Relaxed structures: CoCu2

Films of CoCu2 with (001) faces were cut to different thicknesses. Each has the bulk's composition, and bare surfaces. The in-plane lattice was held at the bulk's, and all atoms relaxed.

The (001) surface of CoCu2 (I4/mmm), 5.5 Å film, spin-polarized, relaxed in PBEsol (Quantum ESPRESSO):
3
Lattice="2.4493 0 0 0 2.4493 0 0 0 16.6429" pbc="T T F"
Cu 0 0 6.543
Co 1.225 1.225 8.321
Cu 0 0 10.1

The (001) surface of CoCu2 (I4/mmm), 11.0 Å film, spin-polarized, relaxed in PBEsol (Quantum ESPRESSO):
6
Lattice="2.4493 0 0 0 2.4493 0 0 0 22.1505" pbc="T T F"
Cu 0 0 6.544
Co 1.225 1.225 8.311
Cu 0 0 10.142
Cu 1.225 1.225 12.008
Co 0 0 13.84
Cu 1.225 1.225 15.606

The (001) surface of CoCu2 (I4/mmm), 16.5 Å film, spin-polarized, relaxed in PBEsol (Quantum ESPRESSO):
9
Lattice="2.4493 0 0 0 2.4493 0 0 0 27.6581" pbc="T T F"
Cu 0 0 6.526
Co 1.225 1.225 8.296
Cu 0 0 10.131
Cu 1.225 1.225 11.997
Co 0 0 13.829
Cu 1.225 1.225 15.661
Cu 0 0 17.527
Co 1.225 1.225 19.363
Cu 0 0 21.132

The (001) surface of CoCu2 (I4/mmm), 22.0 Å film, spin-polarized, relaxed in PBEsol (Quantum ESPRESSO):
12
Lattice="2.4493 0 0 0 2.4493 0 0 0 33.1657" pbc="T T F"
Cu 0 0 6.501
Co 1.225 1.225 8.273
Cu 0 0 10.111
Cu 1.225 1.225 11.98
Co 0 0 13.815
Cu 1.225 1.225 15.648
Cu 0 0 17.518
Co 1.225 1.225 19.351
Cu 0 0 21.186
Cu 1.225 1.225 23.055
Co 0 0 24.893
Cu 1.225 1.225 26.665
